Relaxed structures: Na2CdMnCl6

In Na2CdMnCl6, every Cd atom was replaced by Zn or Hg. Each began in the structure of Na2CdMnCl6, and the atoms and the lattice relaxed within its symmetry.

Na2CdMnCl6 (R3), spin-polarized, relaxed in LDA (GPAW):
{"group": "R3", "cell": {"a": 6.611, "c": 17.261}, "sites": [["Cd", "3a", 0, 0, 0.2042], ["Cl", "9b", 0.0461, 0.7112, 0.7757], ["Cl", "9b", 0.0536, 0.3546, 0.2791], ["Mn", "3a", 0, 0, 0.7027], ["Na", "3a", 0, 0, 0.0002], ["Na", "3a", 0, 0, 0.4976]]}

Na2CdMnCl6 (R3), spin-polarized, relaxed in rMS-RPBEl (VASP):
{"group": "R3", "cell": {"a": 6.949, "c": 18.219}, "sites": [["Cd", "3a", 0, 0, 0.206], ["Cl", "9b", 0.0533, 0.717, 0.7758], ["Cl", "9b", 0.0587, 0.3526, 0.2787], ["Mn", "3a", 0, 0, 0.7046], ["Na", "3a", 0, 0, 0.4954], ["Na", "3a", 0, 0, 0.9996]]}

Na2HgMnCl6 (R3), spin-polarized, relaxed in LDA (GPAW):
{"group": "R3", "cell": {"a": 6.649, "c": 17.388}, "sites": [["Cl", "9b", 0.0226, 0.3035, 0.3878], ["Cl", "9b", 0.0442, 0.708, 0.8926], ["Hg", "3a", 0, 0, 0.7932], ["Mn", "3a", 0, 0, 0.2975], ["Na", "3a", 0, 0, 0.5029], ["Na", "3a", 0, 0, 0.9964]]}

Na2HgMnCl6 (R3), spin-polarized, relaxed in rMS-RPBEl (VASP):
{"group": "R3", "cell": {"a": 6.987, "c": 18.381}, "sites": [["Cl", "9b", 0.0013, 0.6181, 0.4399], ["Cl", "9b", 0.057, 0.3598, 0.2773], ["Hg", "3a", 0, 0, 0.2119], ["Mn", "3a", 0, 0, 0.7059], ["Na", "3a", 0, 0, 0.0044], ["Na", "3a", 0, 0, 0.495]]}

Na2ZnMnCl6 (R3), held on the lattice of Na2CdMnCl6, spin-polarized, relaxed in PBEsol (VASP):
{"group": "R3", "cell": {"a": 6.746, "c": 17.602}, "sites": [["Cl", "9b", 0.0687, 0.3372, 0.2774], ["Cl", "9b", 0.0716, 0.7289, 0.779], ["Mn", "3a", 0, 0, 0.7052], ["Na", "3a", 0, 0, 0.4936], ["Na", "3a", 0, 0, 0.9945], ["Zn", "3a", 0, 0, 0.2065]]}
